Relaxed structures: Ga3Al2P3As2

In Ga3Al2P3As2, one As atom in 6 (next to 3 Al and 1 Ga) was replaced by Si, S or Se. All runs used one cell of 30 atoms, in which the atoms and the lattice relaxed.

Ga3Al2P3As2 (Cm), relaxed in PBE (VASP):
{"group": "Cm", "cell": {"a": 13.121, "b": 3.958, "c": 9.697, "beta": 119.47}, "sites": [["Al", "2a", 0.1942, 0, 0.7926], ["Al", "2a", 0.3077, 0.5, 0.2094], ["As", "2a", 0.1027, 0.5, 0.152], ["As", "2a", 0.2983, 0.5, 0.9487], ["Ga", "2a", 0.0005, 0, 0.9922], ["Ga", "2a", 0.1003, 0.5, 0.4062], ["Ga", "2a", 0.3977, 0, 0.5994], ["P", "2a", 0.1995, 0, 0.5505], ["P", "2a", 0.4023, 0, 0.3551], ["P", "2a", 0.497, 0.5, 0.7438]]}

Si substituting for As (next to 3 Al and 1 Ga) in Ga3Al2P3As2 (Cm), 1 in 6, relaxed in PBE (VASP):
30
Lattice="6.5732 -5.9063 0.013 6.5732 5.9063 0.013 -4.7638 0 8.4567" pbc="T T T"
Ga 6.529 -1.974 0.077
Ga 0.043 0 0.093
Ga 6.529 1.974 0.077
As 8.974 -1.979 0.448
Si 2.401 0 0.421
As 8.974 1.979 0.448
Al 3.043 -1.928 1.766
Al 9.606 0 1.783
Al 3.043 1.928 1.766
P 5.398 -1.975 2.181
P -1.192 0 2.157
P 5.398 1.975 2.181
Ga 6.017 -3.946 3.398
Ga 6.012 0 3.398
Ga 6.017 3.946 3.398
P 1.808 -1.97 3.816
P 8.376 0 3.826
P 1.808 1.97 3.816
Ga 2.423 -3.939 5.045
Ga 2.433 0 5.032
Ga 2.423 3.939 5.045
P 4.78 -3.941 5.454
P 4.785 0 5.463
P 4.78 3.941 5.454
Al 5.329 -1.976 6.695
Al -1.258 0 6.706
Al 5.329 1.976 6.695
As 1.166 -3.952 7.187
As 1.176 0 7.172
As 1.166 3.952 7.187

S substituting for As (next to 3 Al and 1 Ga) in Ga3Al2P3As2 (Cm), 1 in 6, relaxed in PBE (VASP):
30
Lattice="6.5929 -5.903 0.0055 6.5929 5.903 0.0055 -4.7878 0 8.3956" pbc="T T T"
Ga 13.046 0 0.042
Ga 6.556 -1.97 0.092
Ga 6.556 1.97 0.092
As 9.007 -1.993 0.436
S 2.45 0 0.44
As 9.007 1.993 0.436
Al 3.059 -1.935 1.735
Al 9.65 0 1.746
Al 3.059 1.935 1.735
P 5.389 -1.956 2.163
P -1.19 0 2.158
P 5.389 1.956 2.163
Ga 6.019 -3.939 3.386
Ga 6.029 0 3.386
Ga 6.019 3.939 3.386
P 1.805 -1.943 3.749
P 1.805 1.943 3.749
P 8.403 0 3.768
Ga 2.445 -3.931 4.955
Ga 2.425 0 5.004
Ga 2.445 3.931 4.955
P 4.785 -3.946 5.449
P 4.782 0 5.427
P 4.785 3.946 5.449
Al 5.355 -1.96 6.648
Al 5.355 1.96 6.648
Al -1.232 0 6.671
As 1.185 -3.91 7.095
As 1.168 0 7.15
As 1.185 3.91 7.095

Se substituting for As (next to 3 Al and 1 Ga) in Ga3Al2P3As2 (Cm), 1 in 6, relaxed in PBE (VASP):
30
Lattice="6.5932 -5.9423 -0.004 6.5932 5.9423 -0.004 -4.8002 0 8.4317" pbc="T T T"
Ga 12.98 0 0.024
Ga 6.552 -1.982 0.08
Ga 6.552 1.982 0.08
As 9.008 -1.988 0.421
Se 2.415 0 0.426
As 9.008 1.988 0.421
Al 9.637 0 1.745
Al 3.069 -2.025 1.783
Al 3.069 2.025 1.783
P 5.404 -1.971 2.166
P -1.2 0 2.179
P 5.404 1.971 2.166
Ga 6.021 -3.961 3.378
Ga 6.023 0 3.391
Ga 6.021 3.961 3.378
P 1.804 -1.966 3.785
P 8.397 0 3.776
P 1.804 1.966 3.785
Ga 2.428 -3.964 4.98
Ga 2.43 0 5.013
Ga 2.428 3.964 4.98
P 4.78 -3.96 5.437
P 4.786 0 5.441
P 4.78 3.96 5.437
Al -1.203 0 6.6
Al 5.339 -1.978 6.657
Al 5.339 1.978 6.657
As 1.168 -3.935 7.126
As 1.168 3.935 7.126
As 1.179 0 7.162
